Relaxed structures: Ca2PbSnO6

Films of Ca2PbSnO6 with (010) faces were cut to different thicknesses. Each has the bulk's composition, and bare surfaces. Indices refer to the conventional cell of the ordered crystal (P21/c). The in-plane lattice was held at the bulk's, and all atoms relaxed.

Ca2PbSnO6 (P21/c), relaxed in HSE06:
{"group": "P2_1/c", "cell": {"a": 5.579, "b": 5.779, "c": 9.767, "beta": 124.83}, "sites": [["Ca", "4e", 0.2649, 0.5559, 0.2493], ["O", "4e", 0.143, 0.5482, 0.7564], ["O", "4e", 0.2583, 0.1928, 0.5577], ["O", "4e", 0.3732, 0.7047, 0.5617], ["Pb", "2a", 0, 0, 0], ["Sn", "2d", 0.5, 0, 0.5]]}

Ca2PbSnO6 (P21/c), relaxed in PBEsol:
{"group": "P2_1/c", "cell": {"a": 5.581, "b": 5.8, "c": 9.771, "beta": 124.78}, "sites": [["Ca", "4e", 0.2318, 0.5587, 0.249], ["O", "4e", 0.1384, 0.6903, 0.9394], ["O", "4e", 0.2485, 0.2042, 0.9342], ["O", "4e", 0.3772, 0.5534, 0.7571], ["Pb", "2a", 0, 0, 0], ["Sn", "2d", 0.5, 0, 0.5]]}

Ca2PbSnO6 (P21/c), relaxed in r2SCAN+rVV10:
{"group": "P2_1/c", "cell": {"a": 5.567, "b": 5.79, "c": 9.744, "beta": 124.8}, "sites": [["Ca", "4e", 0.2327, 0.5587, 0.2492], ["O", "4e", 0.1403, 0.6906, 0.9413], ["O", "4e", 0.2512, 0.2041, 0.9367], ["O", "4e", 0.3738, 0.55, 0.757], ["Pb", "2a", 0, 0, 0], ["Sn", "2d", 0.5, 0, 0.5]]}

The (010) surface of Ca2PbSnO6 (P21/c), 5.8 Å film, relaxed in HSE06:
20
Lattice="5.5794 0.0022 0 -0.0037 8.0168 0 0 0 18.2686" pbc="T T F"
O 1.74 0.131 6.726
O 1.615 3.92 6.698
Ca 2.539 5.983 7.18
Ca 2.844 2.105 7.477
O 5.1 2.06 7.528
Pb 0.161 0.071 7.982
Sn 0.157 3.958 7.981
O 3.802 4.368 8.323
O 0.557 5.956 8.321
O 3.787 7.533 8.493
O 0.999 3.524 9.775
O 1.015 0.358 9.946
O 3.348 1.949 9.948
Pb 2.949 4.08 10.287
Sn 2.945 7.968 10.288
O 2.308 6.067 10.741
Ca 0.052 6.112 10.792
Ca 5.33 1.976 11.089
O 4.528 4.141 11.543
O 4.403 7.929 11.571

The (010) surface of Ca2PbSnO6 (P21/c), 5.8 Å film, relaxed in PBEsol:
20
Lattice="5.5808 0.0001 0 -0.0068 8.0256 0 0 0 18.2686" pbc="T T F"
O 1.572 3.983 6.603
O 1.834 0.173 6.867
Ca 2.532 6.012 7.178
O 5.045 2.042 7.434
Ca 2.789 2.207 7.5
Sn 0.133 3.972 7.923
Pb 0.151 0.095 8.027
O 3.761 4.356 8.222
O 0.616 5.949 8.373
O 3.86 7.329 8.669
O 1.072 3.316 9.599
O 3.41 1.936 9.895
O 0.974 0.343 10.047
Pb 2.938 4.108 10.241
Sn 2.92 7.984 10.346
O 2.251 6.054 10.834
Ca -0.005 6.219 10.769
Ca 5.325 1.999 11.09
O 4.622 4.185 11.401
O 4.359 7.995 11.666

The (010) surface of Ca2PbSnO6 (P21/c), 5.8 Å film, relaxed in r2SCAN:
20
Lattice="5.5865 0.0007 0 -0.0058 8.0307 0 0 0 18.2686" pbc="T T F"
O 1.591 3.957 6.636
O 1.799 0.157 6.794
Ca 2.549 6.004 7.17
O 5.076 2.054 7.476
Ca 2.811 2.168 7.499
Sn 0.14 3.971 7.937
Pb 0.154 0.08 7.994
O 3.785 4.363 8.275
O 0.588 5.956 8.337
O 3.828 7.429 8.601
O 1.038 3.414 9.668
O 3.384 1.941 9.931
O 0.995 0.347 9.993
Pb 2.944 4.095 10.275
Sn 2.93 7.987 10.332
O 2.28 6.069 10.792
Ca 0.015 6.183 10.77
Ca 5.345 1.989 11.099
O 4.59 4.173 11.474
O 4.381 7.973 11.632

The (010) surface of Ca2PbSnO6 (P21/c), 5.8 Å film, relaxed in r2SCAN+rVV10:
20
Lattice="5.5666 0.0008 0 -0.0057 8.0003 0 0 0 18.2686" pbc="T T F"
O 1.575 3.954 6.616
O 1.805 0.163 6.817
Ca 2.544 5.987 7.162
O 5.051 2.042 7.46
Ca 2.789 2.175 7.501
Sn 0.135 3.959 7.928
Pb 0.15 0.082 8.005
O 3.764 4.348 8.265
O 0.601 5.931 8.353
O 3.828 7.363 8.635
O 1.047 3.363 9.634
O 3.387 1.932 9.916
O 0.984 0.348 10.004
Pb 2.931 4.083 10.263
Sn 2.916 7.959 10.34
O 2.264 6.042 10.809
Ca 0.003 6.174 10.767
Ca 5.33 1.987 11.106
O 4.585 4.164 11.451
O 4.355 7.955 11.652

The (010) surface of Ca2PbSnO6 (P21/c), 8.7 Å film, relaxed in HSE06:
30
Lattice="5.5794 0.0022 0 -0.0037 8.0168 0 0 0 21.1689" pbc="T T F"
O 1.762 0.141 6.719
O 1.693 3.836 6.776
O 4.875 2.086 7.375
Ca 2.559 5.957 7.373
Pb 0.034 0.109 7.746
Ca 2.682 2.043 7.786
Sn 0.055 3.907 7.824
O 0.334 5.948 7.863
O 3.84 4.4 8.68
O 3.821 7.589 8.754
O 1.066 0.409 9.601
O 0.981 3.515 9.574
Ca 5.485 6.074 10.175
O 3.397 1.958 10.395
Sn 2.79 0.001 10.584
Pb 2.788 4.01 10.584
O 2.178 6.061 10.774
Ca 0.09 1.946 10.994
O 4.595 4.504 11.595
O 4.51 7.61 11.567
O 1.755 0.43 12.415
O 1.735 3.619 12.489
O 5.242 2.071 13.306
Sn 5.521 4.112 13.345
Ca 2.894 5.976 13.382
Pb 5.541 7.91 13.423
Ca 3.016 2.062 13.796
O 0.701 5.933 13.794
O 3.883 4.183 14.392
O 3.813 7.878 14.45

The (010) surface of Ca2PbSnO6 (P21/c), 8.7 Å film, relaxed in PBEsol:
30
Lattice="5.5808 0.0001 0 -0.0068 8.0256 0 0 0 21.1689" pbc="T T F"
O 1.824 0.153 6.739
O 1.727 3.839 6.788
O 4.842 2.092 7.331
Ca 2.577 5.975 7.362
Pb 0.041 0.121 7.723
Ca 2.678 2.049 7.84
Sn 0.059 3.908 7.81
O 0.363 5.961 7.84
O 3.846 4.439 8.669
O 3.819 7.54 8.775
O 1.048 0.414 9.608
O 0.964 3.479 9.575
Ca 5.473 6.095 10.148
O 3.439 1.956 10.34
Sn 2.79 0 10.584
Pb 2.787 4.013 10.584
O 2.135 6.07 10.829
Ca 0.101 1.931 11.021
O 4.61 4.547 11.594
O 4.526 7.611 11.56
O 1.755 0.486 12.394
O 1.728 3.587 12.499
O 5.211 2.065 13.329
Ca 2.896 5.977 13.329
Sn 5.515 4.118 13.359
Pb 5.533 7.905 13.446
Ca 2.997 2.051 13.807
O 0.732 5.933 13.838
O 3.847 4.187 14.38
O 3.75 7.873 14.43

The (010) surface of Ca2PbSnO6 (P21/c), 8.7 Å film, relaxed in r2SCAN:
30
Lattice="5.5865 0.0007 0 -0.0058 8.0307 0 0 0 21.1689" pbc="T T F"
O 1.807 0.146 6.721
O 1.717 3.835 6.781
O 4.866 2.093 7.36
Ca 2.583 5.971 7.357
Pb 0.038 0.111 7.721
Ca 2.68 2.041 7.835
Sn 0.058 3.914 7.807
O 0.352 5.958 7.841
O 3.856 4.426 8.677
O 3.825 7.57 8.772
O 1.066 0.415 9.593
O 0.973 3.507 9.567
Ca 5.481 6.089 10.159
O 3.421 1.956 10.367
Sn 2.793 0 10.584
Pb 2.79 4.016 10.584
O 2.16 6.075 10.802
Ca 0.1 1.942 11.01
O 4.608 4.524 11.602
O 4.515 7.616 11.576
O 1.756 0.461 12.397
O 1.725 3.605 12.492
O 5.229 2.073 13.327
Ca 2.9 5.991 13.334
Sn 5.523 4.118 13.362
Pb 5.543 7.92 13.448
Ca 2.998 2.06 13.812
O 0.715 5.939 13.809
O 3.864 4.196 14.388
O 3.774 7.886 14.448

The (010) surface of Ca2PbSnO6 (P21/c), 8.7 Å film, relaxed in r2SCAN+rVV10:
30
Lattice="5.5666 0.0008 0 -0.0057 8.0003 0 0 0 21.1689" pbc="T T F"
O 1.808 0.147 6.729
O 1.72 3.817 6.79
O 4.84 2.086 7.355
Ca 2.582 5.95 7.357
Pb 0.036 0.113 7.72
Sn 0.057 3.898 7.806
O 0.346 5.938 7.832
Ca 2.666 2.028 7.86
O 3.845 4.418 8.689
O 3.81 7.539 8.779
O 1.06 0.42 9.591
O 0.966 3.494 9.566
Ca 5.457 6.062 10.151
O 3.417 1.949 10.361
Sn 2.783 0 10.584
Pb 2.78 4.001 10.584
O 2.144 6.052 10.808
Ca 0.104 1.939 11.018
O 4.595 4.508 11.603
O 4.501 7.581 11.578
O 1.751 0.462 12.39
O 1.716 3.583 12.48
O 5.215 2.063 13.337
Ca 2.895 5.974 13.309
Sn 5.504 4.104 13.363
Pb 5.525 7.888 13.449
Ca 2.979 2.051 13.812
O 0.721 5.915 13.813
O 3.841 4.184 14.379
O 3.753 7.854 14.44

The (010) surface of Ca2PbSnO6 (P21/c), 11.6 Å film, relaxed in HSE06:
40
Lattice="5.5794 0.0022 0 -0.0037 8.0168 0 0 0 24.0692" pbc="T T F"
O 1.769 0.068 6.64
O 1.782 3.786 6.9
O 4.93 2.096 7.365
Ca 2.601 5.929 7.41
Pb 0.076 0.083 7.728
Ca 2.738 1.903 7.735
Sn 0.107 3.888 7.888
O 0.381 5.93 7.907
O 3.838 7.624 8.701
O 3.919 4.476 8.771
O 1.146 0.543 9.502
O 0.911 3.643 9.719
O 3.472 1.975 10.263
Ca 5.496 5.985 10.255
Sn 2.826 0.048 10.536
Pb 2.828 3.974 10.571
O 2.226 6.096 10.724
Ca 0.091 1.941 11.03
O 4.53 7.646 11.601
O 4.513 4.539 11.815
O 1.725 0.529 12.254
O 1.742 3.636 12.469
Ca 2.879 5.95 13.039
O 5.018 2.089 13.345
Sn 0.035 4.055 13.533
Pb 0.037 7.981 13.498
Ca 2.708 1.975 13.814
O 0.681 5.983 13.806
O 3.698 7.653 14.351
O 3.934 4.552 14.567
O 1.131 0.466 15.298
O 1.05 3.615 15.369
O 3.173 1.923 16.162
Sn 2.895 7.898 16.181
Pb 2.864 4.092 16.341
Ca 5.526 5.912 16.334
Ca 5.392 1.922 16.659
O 2.139 6.103 16.704
O 4.57 7.795 17.169
O 4.557 4.078 17.429

The (010) surface of Ca2PbSnO6 (P21/c), 11.6 Å film, relaxed in PBEsol:
40
Lattice="5.5808 0.0001 0 -0.0068 8.0256 0 0 0 24.0692" pbc="T T F"
O 1.818 0.036 6.626
O 1.827 3.758 6.966
O 4.906 2.089 7.309
Ca 2.612 5.927 7.41
Pb 0.082 0.074 7.696
Ca 2.742 1.845 7.76
Sn 0.109 3.865 7.898
O 0.399 5.924 7.877
O 3.826 7.594 8.702
O 3.933 4.532 8.784
O 1.158 0.618 9.464
O 0.839 3.674 9.778
O 3.507 1.975 10.194
Ca 5.466 5.984 10.225
Sn 2.817 0.053 10.532
Pb 2.813 3.97 10.568
O 2.176 6.119 10.734
Ca 0.077 1.924 11.037
O 4.556 7.667 11.564
O 4.503 4.603 11.836
O 1.716 0.59 12.233
O 1.769 3.654 12.505
Ca 2.864 5.937 13.032
O 4.97 2.106 13.335
Sn 0.024 4.066 13.537
Pb 0.02 7.983 13.502
Ca 2.679 1.971 13.844
O 0.713 5.988 13.875
O 3.626 7.687 14.291
O 3.945 4.631 14.605
O 1.146 0.519 15.285
O 1.039 3.581 15.367
O 3.193 1.911 16.193
Sn 2.896 7.878 16.171
Ca 5.529 5.857 16.31
Pb 2.869 4.087 16.374
Ca 5.406 1.914 16.659
O 2.112 6.102 16.76
O 4.614 7.771 17.104
O 4.605 4.049 17.443

The (010) surface of Ca2PbSnO6 (P21/c), 11.6 Å film, relaxed in r2SCAN:
40
Lattice="5.5865 0.0007 0 -0.0058 8.0307 0 0 0 24.0692" pbc="T T F"
O 1.816 0.072 6.646
O 1.799 3.788 6.897
O 4.921 2.097 7.335
Ca 2.619 5.945 7.394
Pb 0.077 0.084 7.701
Ca 2.738 1.907 7.769
Sn 0.104 3.892 7.864
O 0.386 5.939 7.868
O 3.844 7.602 8.725
O 3.926 4.493 8.756
O 1.138 0.551 9.498
O 0.891 3.645 9.706
O 3.489 1.97 10.229
Ca 5.484 6.005 10.225
Sn 2.823 0.046 10.535
Pb 2.824 3.978 10.567
O 2.202 6.11 10.724
Ca 0.088 1.947 11.033
O 4.531 7.649 11.6
O 4.526 4.563 11.814
O 1.735 0.547 12.255
O 1.741 3.634 12.469
Ca 2.879 5.962 13.036
O 4.998 2.095 13.345
Sn 0.027 4.061 13.534
Pb 0.028 7.993 13.502
Ca 2.693 1.989 13.844
O 0.692 5.985 13.84
O 3.681 7.661 14.363
O 3.928 4.567 14.571
O 1.136 0.477 15.314
O 1.054 3.586 15.345
O 3.182 1.924 16.201
Sn 2.895 7.907 16.206
Ca 5.529 5.923 16.3
Pb 2.867 4.1 16.368
Ca 5.415 1.93 16.675
O 2.125 6.112 16.734
O 4.589 7.804 17.172
O 4.606 4.088 17.423

The (010) surface of Ca2PbSnO6 (P21/c), 11.6 Å film, relaxed in r2SCAN+rVV10:
40
Lattice="5.5666 0.0008 0 -0.0057 8.0003 0 0 0 24.0692" pbc="T T F"
O 1.824 0.081 6.667
O 1.794 3.779 6.891
O 4.899 2.088 7.331
Ca 2.617 5.928 7.396
Pb 0.076 0.089 7.708
Ca 2.725 1.915 7.793
Sn 0.102 3.879 7.859
O 0.381 5.921 7.864
O 3.835 7.561 8.745
O 3.907 4.469 8.755
O 1.122 0.543 9.514
O 0.89 3.624 9.697
O 3.483 1.961 10.227
Ca 5.461 5.987 10.219
Sn 2.813 0.044 10.539
Pb 2.814 3.962 10.569
O 2.188 6.082 10.726
Ca 0.091 1.948 11.042
O 4.511 7.608 11.612
O 4.517 4.542 11.807
O 1.736 0.541 12.262
O 1.731 3.608 12.457
Ca 2.872 5.948 13.027
O 4.974 2.082 13.344
Sn 0.026 4.044 13.53
Pb 0.028 7.962 13.5
O 0.697 5.961 13.842
Ca 2.68 1.986 13.851
O 3.67 7.625 14.372
O 3.902 4.544 14.555
O 1.127 0.469 15.314
O 1.054 3.56 15.324
O 3.167 1.921 16.205
Sn 2.882 7.879 16.21
Ca 5.506 5.915 16.276
Pb 2.857 4.089 16.361
Ca 5.403 1.928 16.673
O 2.113 6.088 16.738
O 4.574 7.78 17.178
O 4.604 4.081 17.402
